Relaxed structures: Ru3CoAl4

In Ru3CoAl4, one Co atom in 4 was replaced by Ni or Pt. All runs used one cell of 32 atoms, in which the atoms and the lattice relaxed.

Ni substituting for Co in Ru3CoAl4 (P4/mmm), 1 in 4, relaxed in r2SCAN:
{"group": "I4/mmm", "cell": {"a": 5.913, "c": 23.527}, "sites": [["Al", "16m", 0.2477, 0.2477, 0.4397], ["Al", "16m", 0.2493, 0.2493, 0.1863], ["Co", "2b", 0, 0, 0.5], ["Co", "4c", 0, 0.5, 0], ["Ni", "2a", 0, 0, 0], ["Ru", "4d", 0, 0.5, 0.25], ["Ru", "4e", 0, 0, 0.121], ["Ru", "4e", 0, 0, 0.2501], ["Ru", "4e", 0, 0, 0.3774], ["Ru", "8g", 0, 0.5, 0.1216]]}

Ni substituting for Co in Ru3CoAl4 (P4/mmm), 1 in 4, relaxed in PBEsol:
{"group": "I4/mmm", "cell": {"a": 5.903, "c": 23.478}, "sites": [["Al", "16m", 0.248, 0.248, 0.44], ["Al", "16m", 0.2493, 0.2493, 0.1863], ["Co", "2b", 0, 0, 0.5], ["Co", "4c", 0, 0.5, 0], ["Ni", "2a", 0, 0, 0], ["Ru", "4d", 0, 0.5, 0.25], ["Ru", "4e", 0, 0, 0.1211], ["Ru", "4e", 0, 0, 0.2502], ["Ru", "4e", 0, 0, 0.3773], ["Ru", "8g", 0, 0.5, 0.1217]]}

Ni substituting for Co in Ru3CoAl4 (P4/mmm), 1 in 4, relaxed in HSE06:
{"group": "I4/mmm", "cell": {"a": 5.903, "c": 23.405}, "sites": [["Al", "16m", 0.2467, 0.2467, 0.4388], ["Al", "16m", 0.2492, 0.2492, 0.1863], ["Co", "2b", 0, 0, 0.5], ["Co", "4c", 0, 0.5, 0], ["Ni", "2a", 0, 0, 0], ["Ru", "4d", 0, 0.5, 0.25], ["Ru", "4e", 0, 0, 0.1203], ["Ru", "4e", 0, 0, 0.2499], ["Ru", "4e", 0, 0, 0.3775], ["Ru", "8g", 0, 0.5, 0.1214]]}

Pt substituting for Co in Ru3CoAl4 (P4/mmm), 1 in 4, relaxed in r2SCAN:
{"group": "I4/mmm", "cell": {"a": 5.928, "c": 23.658}, "sites": [["Al", "16m", 0.2435, 0.2435, 0.4381], ["Al", "16m", 0.2487, 0.2487, 0.1869], ["Co", "2b", 0, 0, 0.5], ["Co", "4c", 0, 0.5, 0], ["Pt", "2a", 0, 0, 0], ["Ru", "4d", 0, 0.5, 0.25], ["Ru", "4e", 0, 0, 0.1224], ["Ru", "4e", 0, 0, 0.2502], ["Ru", "4e", 0, 0, 0.3759], ["Ru", "8g", 0, 0.5, 0.1225]]}

Pt substituting for Co in Ru3CoAl4 (P4/mmm), 1 in 4, relaxed in PBEsol:
{"group": "I4/mmm", "cell": {"a": 5.918, "c": 23.607}, "sites": [["Al", "16m", 0.2435, 0.2435, 0.4383], ["Al", "16m", 0.2486, 0.2486, 0.1869], ["Co", "2b", 0, 0, 0.5], ["Co", "4c", 0, 0.5, 0], ["Pt", "2a", 0, 0, 0], ["Ru", "4d", 0, 0.5, 0.25], ["Ru", "4e", 0, 0, 0.1224], ["Ru", "4e", 0, 0, 0.2502], ["Ru", "4e", 0, 0, 0.3757], ["Ru", "8g", 0, 0.5, 0.1226]]}

Pt substituting for Co in Ru3CoAl4 (P4/mmm), 1 in 4, relaxed in HSE06:
{"group": "I4/mmm", "cell": {"a": 5.916, "c": 23.547}, "sites": [["Al", "16m", 0.2436, 0.2436, 0.4372], ["Al", "16m", 0.2485, 0.2485, 0.1869], ["Co", "2b", 0, 0, 0.5], ["Co", "4c", 0, 0.5, 0], ["Pt", "2a", 0, 0, 0], ["Ru", "4d", 0, 0.5, 0.25], ["Ru", "4e", 0, 0, 0.122], ["Ru", "4e", 0, 0, 0.2503], ["Ru", "4e", 0, 0, 0.3764], ["Ru", "8g", 0, 0.5, 0.1222]]}
